Computed properties of GaSBr (Pmmn)

This crystal was derived from CrSBr (Pmmn) by replacing Cr by Ga.

The geometry is from rev-vdW-DF2 (VASP, 500 eV cutoff) under symmetry constraints. Single-point runs followed with the hybrid HSE06 (VASP) and rSCAN (GPAW).

Computing times, on virtual CPUs of a shared server
Method | k-points | One run
rev-vdW-DF2 (VASP) | 7×5×3 | not given
rSCAN (GPAW) | 7×5×3 | 67 s on 2 CPUs
HSE06 (VASP) | 4×3×2 | not given
One run is the wall time to compute the 6-atom cell from scratch, at fixed geometry with those k-points, plus any analysis of its bands, orbitals and charges, which differs between methods.

A machine-learned potential finds that this structure, once disturbed, distorts and gains at least 121 meV per atom. The formation energy's elemental references include the Br2 molecule and the S8 molecule.

The crystal is orthorhombic (Pmmn). Its primitive cell in JSON:
{"lattice_angstrom": [[3.5541, 0.0, 0.0], [0.0, 5.0849, 0.0], [0.0, 0.0, 7.6591]], "species": ["S", "S", "Ga", "Ga", "Br", "Br"], "fractional": [[0.5, 0.5, 0.908], [0.0, 0.0, 0.092], [0.5, 0.0, 0.8798], [0.0, 0.5, 0.1202], [0.0, 0.0, 0.6383], [0.5, 0.5, 0.3617]]}

Ga has 2 Br at 2.57 and 4 S at 2.41 to 2.55 Å.

Property | Method and value
Band gap (eV) | rev-vdW-DF2 gives 1.38, HSE06 gives 2.37, rSCAN gives 1.76
Formation energy (eV/atom) | rev-vdW-DF2 gives −0.799
Volume per atom (Å³) | rev-vdW-DF2 gives 23.07
Bulk modulus (GPa) | rev-vdW-DF2 gives 28
Shear modulus (GPa) | rev-vdW-DF2 gives 20
Highest TO phonon at Γ (cm⁻¹) | rev-vdW-DF2 gives 324

In rev-vdW-DF2 the gap is nearly direct; the valence edge is mainly S p; the conduction edge is mainly Ga s and S p.

At 0 K, rev-vdW-DF2 finds it unstable, with imaginary vibration at the zone centre (down to 52i cm⁻¹).